Relaxed structures: FeSeO3F

One point defect at a time was put into FeSeO3F: Se-on-Fe antisite; Se vacancy. The perfect cell has 48 atoms. Its lattice was held, and the atoms relaxed.

A neutral Se-on-Fe antisite in FeSeO3F (P21/c), 48-atom cell, spin-polarized, not the ground state, relaxed in r2SCAN:
48
Lattice="5.0192 5.15 -0.0029 5.0192 -5.15 -0.0029 -1.6627 0 -11.9504" pbc="T T T"
F 4.54 0.381 -11.899
F -0.479 0.349 -11.818
Fe 3.718 -1.244 -11.14
O 2.501 2.255 -11.054
Fe 3.685 3.882 -11.061
O 2.521 -2.862 -11.037
O 5.239 -1.939 -10.172
O 5.235 3.18 -10.13
Se 1.178 1.822 -10.01
Se 6.245 1.825 -9.956
O 3.126 -0.341 -9.532
O 8.135 -0.387 -9.43
O 1.98 -2.928 -8.476
O 1.896 2.201 -8.512
Se 3.873 -0.689 -8.045
O 4.882 0.674 -7.913
Se 3.791 4.315 -7.937
O -0.235 0.529 -7.674
O 2.593 -0.204 -6.989
O 7.442 -0.443 -6.93
Fe 1.344 1.293 -6.927
Fe 6.404 1.312 -6.878
F 5.464 -2.354 -6.046
F 5.472 2.811 -6.049
F 2.828 2.196 -5.865
F 2.867 -3.29 -5.785
Fe 6.974 -1.36 -5.151
O 5.705 0.23 -5.137
O 1.003 0.239 -4.981
Se 2.064 -1.232 -4.94
O 8.577 -0.634 -4.195
Se 4.589 0.857 -4.017
Se 4.515 -4.438 -3.93
O 3.44 -0.59 -3.948
O 6.418 -2.175 -3.484
O 6.425 3.106 -3.5
O 5.333 0.483 -2.582
O 0.176 0.35 -2.449
Se 7.18 -1.807 -2.007
O 3.167 -3.064 -1.855
O 3.156 1.968 -1.882
Se 2.201 -1.702 -1.849
O 5.892 -2.249 -0.927
O 5.883 2.945 -0.935
Fe 4.685 -3.857 -0.784
Fe 4.669 1.308 -0.849
F 3.857 -0.379 -0.192
F 8.864 -0.343 -0.087

A neutral Se-on-Fe antisite in FeSeO3F (P21/c), 48-atom cell, spin-polarized, not the ground state, relaxed in PBEsol:
48
Lattice="4.9865 5.1266 -0.0148 4.9865 -5.1266 -0.0148 -1.6234 0 -11.9449" pbc="T T T"
F 4.535 0.379 -11.854
F -0.437 0.346 -11.778
O 2.476 -2.849 -11.072
Fe 3.709 -1.261 -11.133
O 2.468 2.253 -11.105
Fe 3.678 3.851 -11.07
O 5.167 -1.977 -10.102
O 5.158 3.122 -10.074
Se 1.201 1.776 -9.986
Se 6.211 1.771 -9.95
O 3.069 -0.361 -9.534
O 8.047 -0.399 -9.474
O 2.015 -2.938 -8.461
O 1.982 2.181 -8.51
Se 3.855 -0.732 -8.06
O 4.914 0.623 -7.963
Se 3.807 4.289 -7.981
O -0.151 0.533 -7.787
O 7.484 -0.401 -6.908
O 2.623 -0.196 -6.941
Fe 1.364 1.307 -6.927
Fe 6.383 1.274 -6.893
F 5.445 -2.298 -6.113
F 5.453 2.831 -6.08
F 2.845 2.206 -5.82
F 2.858 -3.197 -5.736
O 5.672 0.235 -5.164
Fe 6.955 -1.324 -5.144
Se 2.021 -1.252 -4.993
O 0.936 0.26 -5.021
O 8.465 -0.568 -4.114
Se 4.545 0.842 -4.011
Se 4.503 -4.356 -3.912
O 3.415 -0.602 -3.935
O 6.343 -2.152 -3.503
O 6.345 3.063 -3.532
O 5.331 0.464 -2.573
O 0.265 0.387 -2.434
Se 7.143 -1.772 -2.036
O 3.206 -3.042 -1.923
Se 2.195 -1.683 -1.897
O 3.196 1.985 -1.948
O 5.897 -2.26 -0.903
Fe 4.646 1.296 -0.88
O 5.883 2.902 -0.929
Fe 4.66 -3.829 -0.805
F 3.818 -0.385 -0.257
F 8.793 -0.34 -0.161

A neutral Se vacancy in FeSeO3F (P21/c), 48-atom cell, spin-polarized, not the ground state, relaxed in r2SCAN (doubtful: the result may have an error that comes from the set-up or the analysis):
47
Lattice="5.0192 5.15 -0.0029 5.0192 -5.15 -0.0029 -1.6627 0 -11.9504" pbc="T T T"
F 4.523 0.376 -11.897
F -0.488 0.315 -11.76
Fe 3.631 -1.202 -11.16
O 2.48 -2.844 -11.081
Fe 3.69 3.799 -11.14
O 2.437 2.269 -10.976
O 5.157 -1.892 -10.144
O 5.202 3.219 -10.078
Se 6.206 1.84 -10.013
Se 1.101 1.865 -9.948
O 8.123 -0.441 -9.53
O 3.063 -0.336 -9.499
O 1.921 -2.964 -8.5
O 1.816 2.225 -8.447
Se 3.849 -0.716 -8.055
Se 3.769 4.357 -7.996
O 4.779 0.691 -7.854
O -0.263 0.581 -7.784
O 2.528 -0.296 -6.957
O 7.442 -0.323 -6.976
Fe 6.325 1.325 -6.873
Fe 1.261 1.317 -6.836
F 5.463 -2.236 -6.071
F 5.547 2.911 -5.957
F 2.829 -2.927 -5.86
F 2.812 2.259 -5.91
Fe 2.116 -1.204 -5.281
Fe 7.016 -1.283 -5.138
O 0.916 0.291 -5.078
O 5.795 0.319 -5.096
O 8.579 -0.569 -4.284
Se 4.517 -4.322 -4.061
O 3.544 -0.71 -4.145
Se 4.472 0.723 -4.015
O 6.424 -2.121 -3.494
O 7.751 1.87 -2.878
O 0.136 0.458 -2.54
O 5.238 0.484 -2.529
Se 7.139 -1.736 -1.999
O 3.135 2.067 -1.835
O 2.989 -3.178 -1.625
O 5.833 -2.228 -0.937
Fe 4.664 1.373 -0.865
Fe 4.773 -3.922 -0.83
O 5.729 2.989 -0.634
F 8.851 -0.321 -0.074
F 3.827 -0.242 -0.145

A neutral Se vacancy in FeSeO3F (P21/c), 48-atom cell, spin-polarized, not the ground state, relaxed in PBEsol (doubtful: the result may have an error that comes from the set-up or the analysis):
47
Lattice="4.9865 5.1266 -0.0148 4.9865 -5.1266 -0.0148 -1.6234 0 -11.9449" pbc="T T T"
F 4.546 0.382 -11.872
F -0.431 0.314 -11.702
Fe 3.631 -1.192 -11.159
O 2.463 -2.825 -11.117
Fe 3.674 3.76 -11.116
O 2.396 2.262 -11.014
O 5.089 -1.91 -10.085
Se 6.193 1.792 -10.017
O 5.144 3.165 -10.033
Se 1.11 1.821 -9.921
O 8.048 -0.465 -9.558
O 3.013 -0.349 -9.52
O 1.977 -2.964 -8.5
O 1.876 2.205 -8.436
Se 3.851 -0.757 -8.091
Se 3.772 4.292 -8.015
O 4.835 0.641 -7.949
O -0.186 0.538 -7.848
O 7.45 -0.319 -6.967
O 2.578 -0.28 -6.943
Fe 6.311 1.311 -6.901
Fe 1.278 1.293 -6.84
F 5.423 -2.224 -6.123
F 5.509 2.909 -6.03
F 2.82 2.245 -5.872
F 2.826 -2.924 -5.817
Fe 2.106 -1.181 -5.294
Fe 6.967 -1.269 -5.151
O 0.881 0.293 -5.108
O 5.732 0.316 -5.149
O 8.475 -0.537 -4.232
Se 4.478 -4.26 -4.057
O 3.48 -0.671 -4.107
Se 4.441 0.754 -4.027
O 6.33 -2.094 -3.522
O 2.737 -3.192 -2.884
O 0.153 0.503 -2.515
O 5.261 0.508 -2.547
Se 7.101 -1.693 -2.041
O 3.169 2.09 -1.919
O 2.955 -3.154 -1.638
O 5.839 -2.222 -0.922
Fe 4.645 1.37 -0.902
Fe 4.797 -3.904 -0.809
O 5.705 2.96 -0.618
F 3.804 -0.243 -0.204
F 8.793 -0.321 -0.117
